Relaxed structures: SnSb2Te4

The amount of Y in SnSb2Te4 was varied, by putting it in place of one Sb atom in cells of 28 and 14 atoms. In each cell the atoms and the lattice relaxed.

SnSb2Te4 (R-3m), relaxed in optB88-vdW (CP2K):
{"group": "R-3m", "cell": {"a": 4.455, "c": 42.345}, "sites": [["Sb", "6c", 0, 0, 0.4267], ["Sn", "3a", 0, 0, 0], ["Te", "6c", 0, 0, 0.1331], ["Te", "6c", 0, 0, 0.2877]]}

Y substituting for Sb in SnSb2Te4 (R-3m), 12.5% Y, relaxed in r2SCAN+rVV10 (our DFT code):
{"group": "R3m", "cell": {"a": 8.68, "c": 42.309}, "sites": [["Sb", "3a", 0, 0, 0.5734], ["Sb", "9b", 0.0006, 0.5003, 0.5756], ["Sb", "9b", 0.0044, 0.5022, 0.4264], ["Sn", "3a", 0, 0, 0.9961], ["Sn", "9b", 0.0011, 0.5005, 0.0007], ["Te", "3a", 0, 0, 0.1315], ["Te", "3a", 0, 0, 0.2893], ["Te", "3a", 0, 0, 0.7117], ["Te", "3a", 0, 0, 0.8704], ["Te", "9b", 0.0006, 0.5003, 0.1304], ["Te", "9b", 0.0015, 0.5008, 0.8693], ["Te", "9b", 0.0029, 0.5015, 0.2886], ["Te", "9b", 0.1674, 0.3348, 0.0447], ["Y", "3a", 0, 0, 0.4207]]}

Y substituting for Sb in SnSb2Te4 (R-3m), 12.5% Y, relaxed in rVV10 (our DFT code):
{"group": "R3m", "cell": {"a": 8.873, "c": 42.2}, "sites": [["Sb", "3a", 0, 0, 0.0715], ["Sb", "9b", 0.001, 0.5005, 0.0735], ["Sb", "9b", 0.0042, 0.5021, 0.9285], ["Sn", "3a", 0, 0, 0.4965], ["Sn", "9b", 0.001, 0.5005, 0.5006], ["Te", "3a", 0, 0, 0.2129], ["Te", "3a", 0, 0, 0.3677], ["Te", "3a", 0, 0, 0.6344], ["Te", "3a", 0, 0, 0.7883], ["Te", "9b", 0.0011, 0.5006, 0.3665], ["Te", "9b", 0.0022, 0.5011, 0.7878], ["Te", "9b", 0.0045, 0.5023, 0.6327], ["Te", "9b", 0.1678, 0.3356, 0.5461], ["Y", "3a", 0, 0, 0.9217]]}

Y substituting for Sb in SnSb2Te4 (R-3m), 12.5% Y, relaxed in optB88-vdW (CP2K):
{"group": "R3m", "cell": {"a": 8.897, "c": 42.706}, "sites": [["Sb", "3a", 0, 0, 0.4286], ["Sb", "9b", 0.1675, 0.3349, 0.7591], ["Sb", "9b", 0.169, 0.338, 0.9053], ["Sn", "3a", 0, 0, 0.0045], ["Sn", "9b", 0.1678, 0.3355, 0.3323], ["Te", "3a", 0, 0, 0.1316], ["Te", "3a", 0, 0, 0.2873], ["Te", "3a", 0, 0, 0.7114], ["Te", "3a", 0, 0, 0.8665], ["Te", "9b", 0.004, 0.502, 0.2872], ["Te", "9b", 0.1676, 0.3351, 0.4659], ["Te", "9b", 0.1677, 0.3355, 0.0453], ["Te", "9b", 0.1702, 0.3404, 0.2018], ["Y", "3a", 0, 0, 0.5793]]}

Y substituting for Sb in SnSb2Te4 (R-3m), 25% Y, relaxed in r2SCAN+rVV10 (our DFT code):
14
Lattice="2.173 3.7637 0 -2.173 3.7637 0 0 2.5092 28.0873" pbc="T T T"
Te 0 5.018 1.904
Y 0 2.509 3.866
Te 0 7.527 5.486
Te 0 5.018 8.584
Sb 0 2.509 10.207
Te 0 7.527 12.237
Sn 0 5.018 14.061
Te 0 2.509 15.987
Sb 0 7.527 17.913
Te 0 5.018 19.585
Te 0 2.509 22.523
Sb 0 7.527 24.144
Te 0 5.018 26.18
Sn 0 2.509 27.979

Y substituting for Sb in SnSb2Te4 (R-3m), 25% Y, relaxed in rVV10 (our DFT code):
14
Lattice="2.2176 3.8409 0 -2.2176 3.8409 0 0 2.5606 28.1266" pbc="T T T"
Te 0 5.121 1.98
Y 0 2.561 3.914
Te 0 7.682 5.543
Te 0 5.121 8.493
Sb 0 2.561 10.135
Te 0 7.682 12.231
Sn 0 5.121 14.075
Te 0 2.561 16.076
Sb 0 7.682 18.017
Te 0 5.121 19.732
Te 0 2.561 22.446
Sb 0 7.682 24.094
Te 0 5.121 26.196
Sn 0 2.561 28.018

Y substituting for Sb in SnSb2Te4 (R-3m), 25% Y, relaxed in optB88-vdW (CP2K):
14
Lattice="2.2218 3.8482 0 -2.2218 3.8482 0 0 2.5655 28.3961" pbc="T T T"
Te 0 5.131 2.024
Y 0 2.565 3.937
Te 0 7.696 5.54
Te 0 5.131 8.58
Sb 0 2.565 10.235
Te 0 7.696 12.344
Sn 0 5.131 14.202
Te 0 2.565 16.217
Sb 0 7.696 18.173
Te 0 5.131 19.89
Te 0 2.565 22.7
Sb 0 7.696 24.355
Te 0 5.131 26.471
Sn 0 2.565 28.305
